Crystal record: HfTi3S8 (Cmmm)

HfTi3S8 was built from HfTi3O8 (Cmmm; itself made from TiO2 by substitution) by replacing O by S.

PBE: plane-wave DFT (VASP), gave the structure
SevenNet-l3i5: machine-learned potential, relaxed for itself

Computing times, on virtual CPUs of a shared server
Method | k-points | One run
PBE (VASP) | 5×5×4 | 6.5 min on 1 CPU
SevenNet-l3i5 | n/a | under 1 s on 1 CPU
One run is the wall time to compute the 12-atom cell from scratch, at fixed geometry with those k-points, plus any analysis of its bands, orbitals and charges, which differs between methods.

A machine-learned potential finds that this structure, once disturbed, distorts and gains at least 8 meV per atom. The formation energy's elemental references include the S8 molecule.

The crystal is orthorhombic (Cmmm). Its primitive cell in JSON:
{"lattice_angstrom": [[4.2001, -4.2086, 0.0], [4.2001, 4.2086, 0.0], [0.0, 0.0, 6.9824]], "species": ["S", "S", "S", "S", "S", "S", "S", "S", "Ti", "Ti", "Ti", "Hf"], "fractional": [[0.299, 0.701, 0.2614], [0.8073, 0.8073, 0.0], [0.1927, 0.1927, 0.0], [0.701, 0.299, 0.2614], [0.299, 0.701, 0.7386], [0.8043, 0.8043, 0.5], [0.1957, 0.1957, 0.5], [0.701, 0.299, 0.7386], [0.0, 0.0, 0.2549], [0.5, 0.5, 0.5], [0.0, 0.0, 0.7451], [0.5, 0.5, 0.0]]}

Hf has 6 S at 2.49 to 2.58 Å; Ti has 6 S at 2.37 to 2.56 Å.

Property | PBE | SevenNet-l3i5
Formation energy (eV/atom) | −1.227 | −1.237
Volume per atom (Å³) | 20.57 | 20.68

It has no band gap in PBE.

At 0 K, PBE finds it unstable, with imaginary vibration at the zone centre (down to 67i cm⁻¹).